Relaxed structures: LaCuO3

In LaCuO3, one Cu atom in 8 was replaced by Mn, Co or Sb. All runs used one cell of 40 atoms, in which the atoms and the lattice relaxed.

Mn substituting for Cu in LaCuO3 (R-3c), 1 in 8, spin-polarized, relaxed in r2SCAN:
{"group": "R-3", "cell": {"a": 11.001, "c": 13.189}, "sites": [["Cu", "3b", 0, 0, 0.5], ["Cu", "9d", 0, 0.5, 0.5], ["Cu", "9e", 0, 0.5, 0], ["La", "6c", 0, 0, 0.2501], ["La", "18f", 0.0043, 0.5032, 0.2501], ["Mn", "3a", 0, 0, 0], ["O", "18f", 0.0013, 0.224, 0.2482], ["O", "18f", 0.0027, 0.2777, 0.7476], ["O", "18f", 0.0476, 0.16, 0.9183], ["O", "18f", 0.0606, 0.8936, 0.4171]]}

Mn substituting for Cu in LaCuO3 (R-3c), 1 in 8, spin-polarized, relaxed in PBEsol (doubtful):
{"group": "R-3", "cell": {"a": 10.951, "c": 13.064}, "sites": [["Cu", "3b", 0, 0, 0.5], ["Cu", "9d", 0, 0.5, 0.5], ["Cu", "9e", 0, 0.5, 0], ["La", "6c", 0, 0, 0.2488], ["La", "18f", 0.0061, 0.5045, 0.2506], ["Mn", "3a", 0, 0, 0], ["O", "18f", 0.0019, 0.2243, 0.2471], ["O", "18f", 0.0046, 0.2784, 0.7461], ["O", "18f", 0.0436, 0.1586, 0.9181], ["O", "18f", 0.0632, 0.8957, 0.4172]]}

Co substituting for Cu in LaCuO3 (R-3c), 1 in 8, spin-polarized, relaxed in r2SCAN:
{"group": "R-3", "cell": {"a": 11.003, "c": 13.164}, "sites": [["Co", "3a", 0, 0, 0], ["Cu", "3b", 0, 0, 0.5], ["Cu", "9d", 0, 0.5, 0.5], ["Cu", "9e", 0, 0.5, 0], ["La", "6c", 0, 0, 0.2504], ["La", "18f", 0.0013, 0.5009, 0.2499], ["O", "18f", 0.0003, 0.277, 0.7499], ["O", "18f", 0.0005, 0.2229, 0.2494], ["O", "18f", 0.0551, 0.1652, 0.9185], ["O", "18f", 0.0572, 0.8907, 0.4167]]}

Co substituting for Cu in LaCuO3 (R-3c), 1 in 8, spin-polarized, relaxed in PBEsol:
{"group": "R-3", "cell": {"a": 10.945, "c": 13.032}, "sites": [["Co", "3a", 0, 0, 0], ["Cu", "3b", 0, 0, 0.5], ["Cu", "9d", 0, 0.5, 0.5], ["Cu", "9e", 0, 0.5, 0], ["La", "6c", 0, 0, 0.2472], ["La", "18f", 0.0055, 0.5044, 0.251], ["O", "18f", 0.0011, 0.2241, 0.2473], ["O", "18f", 0.0043, 0.2778, 0.747], ["O", "18f", 0.0433, 0.1582, 0.9187], ["O", "18f", 0.0624, 0.8949, 0.4171]]}

Sb substituting for Cu in LaCuO3 (R-3c), 1 in 8, relaxed in r2SCAN:
{"group": "R-3", "cell": {"a": 11.102, "c": 13.313}, "sites": [["Cu", "3b", 0, 0, 0.5], ["Cu", "9d", 0, 0.5, 0.5], ["Cu", "9e", 0, 0.5, 0], ["La", "6c", 0, 0, 0.2524], ["La", "18f", 0.0158, 0.5138, 0.2508], ["O", "18f", 0.0047, 0.225, 0.2445], ["O", "18f", 0.0106, 0.2807, 0.7411], ["O", "18f", 0.0332, 0.1586, 0.9156], ["O", "18f", 0.0703, 0.9032, 0.4175], ["Sb", "3a", 0, 0, 0]]}

Sb substituting for Cu in LaCuO3 (R-3c), 1 in 8, relaxed in PBEsol:
{"group": "R-3", "cell": {"a": 11.056, "c": 13.204}, "sites": [["Cu", "3b", 0, 0, 0.5], ["Cu", "9d", 0, 0.5, 0.5], ["Cu", "9e", 0, 0.5, 0], ["La", "6c", 0, 0, 0.2528], ["La", "18f", 0.0168, 0.515, 0.2509], ["O", "18f", 0.0054, 0.224, 0.2444], ["O", "18f", 0.011, 0.2818, 0.7399], ["O", "18f", 0.0328, 0.1601, 0.9145], ["O", "18f", 0.0699, 0.9028, 0.4176], ["Sb", "3a", 0, 0, 0]]}
